Relaxed structures: Rb2SnO2

Films of Rb2SnO2 with (100) faces were cut to different thicknesses. Each has the bulk's composition, and bare surfaces. The in-plane lattice was held at the bulk's, and all atoms relaxed.

Rb2SnO2 (P212121), relaxed in PBE:
{"group": "P2_12_12_1", "cell": {"a": 5.896, "b": 7.647, "c": 11.478}, "sites": [["O", "4a", 0.0118, 0.4177, 0.934], ["O", "4a", 0.1571, 0.3041, 0.5458], ["Rb", "4a", 0.0035, 0.6542, 0.7442], ["Rb", "4a", 0.0038, 0.1075, 0.0805], ["Sn", "4a", 0.0035, 0.6093, 0.0562]]}

The (100) surface of Rb2SnO2 (P212121), 5.9 Å film, relaxed in PBE:
20
Lattice="7.647 0 0 0 11.4783 0 0 0 17.797" pbc="T T F"
Rb 4.83 1.035 7.318
Rb 1.007 4.705 7.325
Rb 1.067 8.412 7.305
Rb 4.89 8.804 7.302
O 3.246 6.547 7.738
O 7.069 10.67 7.731
Sn 0.925 0.547 7.76
Sn 4.75 5.192 7.767
O 6.456 6.468 7.9
O 2.632 10.75 7.893
O 1.191 0.729 9.897
O 5.015 5.011 9.904
Sn 6.722 6.286 10.037
Sn 2.897 10.931 10.03
O 4.401 0.808 10.059
O 0.578 4.931 10.066
Rb 6.58 2.673 10.492
Rb 2.757 3.065 10.495
Rb 2.817 6.774 10.478
Rb 6.64 10.444 10.472

The (100) surface of Rb2SnO2 (P212121), 8.8 Å film, relaxed in PBE:
30
Lattice="7.647 0 0 0 11.4783 0 0 0 20.7439" pbc="T T F"
Rb 0.978 8.489 7.379
Rb 4.802 8.727 7.38
Rb 4.764 0.972 7.514
Rb 0.94 4.765 7.512
O 3.239 6.439 7.717
O 7.063 10.777 7.719
O 6.387 6.426 8.023
O 2.563 10.789 8.027
Sn 0.945 0.566 8.064
Sn 4.768 5.171 8.062
O 1.179 0.431 10.373
O 4.365 0.808 10.373
Rb 6.517 2.708 10.372
Rb 2.694 3.031 10.372
O 0.542 4.931 10.371
O 5.003 5.308 10.371
Sn 6.853 6.477 10.37
Rb 2.698 6.993 10.371
Rb 6.522 10.225 10.373
Sn 3.03 10.741 10.374
Sn 0.945 0.568 12.682
Sn 4.769 5.173 12.68
O 6.387 6.429 12.717
O 2.563 10.792 12.721
O 3.239 6.44 13.025
O 7.063 10.779 13.027
Rb 4.764 0.974 13.232
Rb 0.94 4.767 13.23
Rb 0.979 8.491 13.364
Rb 4.801 8.728 13.365

The (100) surface of Rb2SnO2 (P212121), 11.8 Å film, relaxed in PBE:
40
Lattice="7.647 0 0 0 11.4783 0 0 0 23.6909" pbc="T T F"
Rb 1.381 8.409 7.149
Rb 5.204 8.808 7.149
Rb 5.131 1.04 7.201
Rb 1.307 4.699 7.2
Sn 1.235 0.55 7.518
Sn 5.058 5.188 7.518
O 3.546 6.529 7.531
O 7.37 10.688 7.531
O 6.78 6.46 7.715
O 2.957 10.757 7.715
O 1.487 0.776 9.638
O 5.31 4.963 9.638
Sn 6.945 6.296 9.851
Sn 3.121 10.922 9.851
O 4.641 0.775 10.038
O 0.818 4.964 10.038
Rb 6.874 2.648 10.331
Rb 3.051 3.091 10.331
Rb 3.131 6.682 10.369
Rb 6.955 10.536 10.369
Rb 4.516 0.943 13.322
Rb 0.692 4.796 13.322
Rb 0.773 8.387 13.36
Rb 4.596 8.831 13.36
O 3.006 6.514 13.653
O 6.829 10.703 13.653
Sn 0.702 0.557 13.84
Sn 4.526 5.182 13.84
O 6.16 6.516 14.053
O 2.337 10.702 14.053
O 0.867 0.721 15.976
O 4.69 5.018 15.976
O 4.101 0.79 16.16
O 0.277 4.949 16.16
Sn 6.412 6.29 16.173
Sn 2.589 10.928 16.173
Rb 6.266 2.67 16.541
Rb 2.443 3.069 16.541
Rb 2.516 6.779 16.49
Rb 6.34 10.438 16.491
